Relaxed structures: CsRbCl2

Biaxial strain was applied to CsRbCl2 in the (001) plane. Positive strain is tensile. The atoms and the rest of the lattice relaxed, so that the only stress is the imposed one.

CsRbCl2 (P4/mmm), -1% biaxial strain in the (001) plane, relaxed in PBE (VASP):
{"group": "P4/mmm", "cell": {"a": 4.062, "c": 8.248}, "sites": [["Cl", "2h", 0.5, 0.5, 0.2396], ["Cs", "1b", 0, 0, 0.5], ["Rb", "1a", 0, 0, 0]]}

CsRbCl2 (P4/mmm), +1% biaxial strain in the (001) plane, relaxed in PBE (VASP):
{"group": "P4/mmm", "cell": {"a": 4.144, "c": 8.198}, "sites": [["Cl", "2h", 0.5, 0.5, 0.2403], ["Cs", "1b", 0, 0, 0.5], ["Rb", "1a", 0, 0, 0]]}

CsRbCl2 (P4/mmm), +2% biaxial strain in the (001) plane, relaxed in PBE (VASP):
{"group": "P4/mmm", "cell": {"a": 4.185, "c": 8.177}, "sites": [["Cl", "2h", 0.5, 0.5, 0.2406], ["Cs", "1b", 0, 0, 0.5], ["Rb", "1a", 0, 0, 0]]}

CsRbCl2 (P4/mmm), +2% biaxial strain in the (001) plane, other dimensions held, relaxed in PBE (VASP):
{"group": "P4/mmm", "cell": {"a": 4.185, "c": 8.221}, "sites": [["Cl", "2h", 0.5, 0.5, 0.2407], ["Cs", "1b", 0, 0, 0.5], ["Rb", "1a", 0, 0, 0]]}
